Relaxed structures: YPdNiIn

The outermost plane of In on both faces of a (110) film of YPdNiIn was replaced by Sn, Tl or Pb. The film has 16 atoms in its cell. They relaxed, at the in-plane lattice that an earlier step gave it.

A (110) film of YPdNiIn, about 9 Å thick, relaxed in PBEsol:
16
Lattice="6.5654 0 0 0 4.6424 0 0 0 19.9644" pbc="T T F"
Y 3.289 2.321 6.262
In 6.535 2.321 6.439
Pd 1.402 0 6.6
Ni 5.162 0 6.744
Ni 1.856 2.321 8.442
Pd 4.789 2.321 8.595
In 3.237 0 8.664
Y 6.557 0 8.966
Y 3.274 2.321 10.998
In 6.52 2.321 11.301
Pd 1.506 0 11.369
Ni 5.139 0 11.523
Ni 1.879 2.321 13.221
Pd 4.684 2.321 13.364
In 3.253 0 13.525
Y 0.006 0 13.703

A (110) film of YPdNiIn, about 9 Å thick, with Sn for the outermost In, relaxed in PBEsol:
16
Lattice="6.5654 0 0 0 4.6424 0 0 0 20.4418" pbc="T T F"
Y 3.31 2.321 6.447
Sn 6.539 2.321 6.741
Pd 1.41 0 6.818
Ni 5.174 0 6.955
Ni 1.867 2.321 8.61
Pd 4.754 2.321 8.813
In 3.229 0 8.884
Y 6.544 0 9.216
Y 3.261 2.321 11.226
Pd 1.471 0 11.628
In 6.511 2.321 11.558
Ni 5.15 0 11.832
Ni 1.891 2.321 13.487
Pd 4.693 2.321 13.624
Sn 3.257 0 13.701
Y 0.027 0 13.995

A (110) film of YPdNiIn, about 9 Å thick, with Tl for the outermost In, relaxed in PBEsol:
16
Lattice="6.5654 0 0 0 4.6424 0 0 0 20.4418" pbc="T T F"
Y 3.283 2.321 6.556
Tl 6.514 2.321 6.581
Pd 1.462 0 6.847
Ni 5.109 0 6.982
Ni 1.839 2.321 8.77
Pd 4.808 2.321 8.898
In 3.249 0 8.956
Y 6.564 0 9.169
Y 3.281 2.321 11.273
Pd 1.525 0 11.543
In 6.531 2.321 11.486
Ni 5.122 0 11.671
Ni 1.826 2.321 13.459
Pd 4.745 2.321 13.595
Y 0.001 0 13.886
Tl 3.231 0 13.86

A (110) film of YPdNiIn, about 9 Å thick, with Pb for the outermost In, relaxed in PBEsol:
16
Lattice="6.5654 0 0 0 4.6424 0 0 0 20.4418" pbc="T T F"
Y 3.295 2.321 6.504
Pb 6.521 2.321 6.573
Pd 1.501 0 6.845
Ni 5.081 0 6.98
Ni 1.842 2.321 8.707
Pd 4.787 2.321 8.863
In 3.243 0 8.969
Y 6.557 0 9.186
Y 3.275 2.321 11.256
In 6.525 2.321 11.473
Pd 1.505 0 11.579
Ni 5.124 0 11.735
Ni 1.798 2.321 13.461
Pd 4.784 2.321 13.596
Y 0.012 0 13.938
Pb 3.239 0 13.869
